Relaxed structures: AuCuSn2

In AuCuSn2, a fraction x of the Sn atoms was replaced by In. Every composition used one cell of 8 atoms with 4 of these sites, and the atoms and the lattice relaxed.

AuCuInSn (P3m1), relaxed in PBEsol:
{"group": "P3m1", "cell": {"a": 4.184, "c": 5.275}, "sites": [["Au", "1a", 0, 0, 0.9983], ["Cu", "1a", 0, 0, 0.499], ["In", "1b", "1/3", "2/3", 0.7299], ["Sn", "1c", "2/3", "1/3", 0.2729]]}
